Trigonal NaAg2PCl6 from first principles

This crystal was derived from LiAg2BiCl6 (R3) by replacing Bi by P, then replacing Li by Na.

r2SCAN+D3(BJ): meta-GGA DFT (VASP), gave the structure
rev-vdW-DF2: plane-wave DFT (VASP), relaxed for itself

Computing times, on virtual CPUs of a shared Intel Xeon server
Method | k-points | One run
r2SCAN+D3(BJ) (VASP) | 4×4×4 | not given
r2SCAN+D3(BJ) (GPAW) | 4×4×4 | 3 min on 8 CPUs
rev-vdW-DF2 (VASP) | 4×4×4 | not given
TM (VASP) | 4×4×4 | not given
Hartree-Fock (VASP) | 2×2×2 | not given
One run is the wall time to compute the 10-atom cell from scratch, at fixed geometry with those k-points, plus any analysis of its bands, orbitals and charges, which differs between methods.

An atom moved by 1.5 Å as the cell relaxed, so its bonds may not be those that it was built with. A machine-learned potential finds that this structure, once disturbed, distorts and gains at least 24 meV per atom. The formation energy's elemental references include orthorhombic P.

Trigonal, R3 (No. 146, hexagonal axes), with a = 7.108 Å, c = 19.305 Å
Na 3a (0, 0, 0.8790)
Cl 9b (0.3647, 0.3300, 0.2926), 9b (0.0611, 0.4209, 0.1106)
Ag 3a (0, 0, 0.2870), 3a (0, 0, 0.6239)
P 3a (0, 0, 0.4923)

At 0 K, the machine-learned potential SevenNet-0+D3(BJ) finds a vibration that is very soft or unstable.

Band gap (eV): r2SCAN+D3(BJ) gives 2.62, rev-vdW-DF2 gives 2.13
Formation energy (eV/atom): r2SCAN+D3(BJ) gives −0.902, rev-vdW-DF2 gives −0.833
Volume per atom (Å³): r2SCAN+D3(BJ) gives 28.15, rev-vdW-DF2 gives 28.22
Harmonic-mean electron mass (m_e): r2SCAN+D3(BJ) gives 1.605, rev-vdW-DF2 gives 1.340

In r2SCAN+D3(BJ) the gap is direct; the valence edge is mainly Ag d and Cl p. In GPAW, r2SCAN+D3(BJ) gives a harmonic-mean electron mass of 1.822 m_e. Hartree-Fock typically makes a semiconductor's gap 5.9 eV too wide. Hartree-Fock in the program VASP disagrees on the band gap, giving 10.73 eV. The hybrid HSE06+D3 in the program VASP has no result, as it relaxes the crystal to another structure.